ZrRuCuAl (F-43m)

ZrRuCuAl was built from ZrRuFeAl (F-43m) by replacing Fe by Cu.

How was it computed?
VASP relaxed the cell in PBEsol, with PBE PAW potentials (Al, Cu, Zr_sv, Ru_pv), a 500 eV cutoff, Gaussian smearing of 0.1 eV. A copy was also relaxed with the machine-learned potential MACE-MPA-0 and LDA (GPAW).

Computing times, on virtual CPUs of a shared Intel Xeon server
Method | k-points | One run
PBEsol (VASP) | 10×10×10 | not given
LDA (GPAW) | 10×10×10 | 48 s on 2 CPUs
r2SCAN+SOC (VASP) | 10×10×10 | not given
TM (VASP) | 10×10×10 | not given
MACE-MPA-0 | n/a | under 1 s on 1 CPU
One run is the wall time to compute the 4-atom cell from scratch, at fixed geometry with those k-points, plus any analysis of its bands, orbitals and charges, which differs between methods.

The Fermi velocity is from interpolated bands, which at times puts it 10 to 20% too low. The density of states is a broadened average over interpolated bands, and can be 20% or more from the value at the Fermi level itself.

Where are the atoms?
{"space_group": "F-43m (No. 216)", "abc_angstrom": [6.226, 6.226, 6.226], "angles": [90, 90, 90], "sites": [["Al", "4b", 0, 0, 0.5], ["Cu", "4c", 0.25, 0.25, 0.25], ["Zr", "4a", 0, 0, 0], ["Ru", "4d", 0.25, 0.25, 0.75]]}

What is known of its stability?
At 0 K, PBEsol finds no imaginary vibration at the zone centre.

What does the calculation predict?
Formation energy (eV/atom): PBEsol gives −0.428, MACE-MPA-0 gives −0.429, LDA gives −0.435
Volume per atom (Å³): PBEsol gives 15.08, MACE-MPA-0 gives 15.58, LDA gives 14.67
Bulk modulus (GPa): PBEsol gives 170, MACE-MPA-0 gives 162
Density of states at E_F (states/eV per atom): PBEsol gives 0.60, LDA gives 0.59
Shear modulus (GPa): PBEsol gives 47, MACE-MPA-0 gives 32
Debye temperature from elasticity (K): PBEsol gives 333, MACE-MPA-0 gives 277
Highest phonon at Γ (cm⁻¹): PBEsol gives 272, MACE-MPA-0 gives 254
Mean Fermi velocity (10⁵ m/s): PBEsol gives 4.3, LDA gives 4.4

It has no band gap in PBEsol, and the states at the Fermi level are mainly Ru d and Zr d.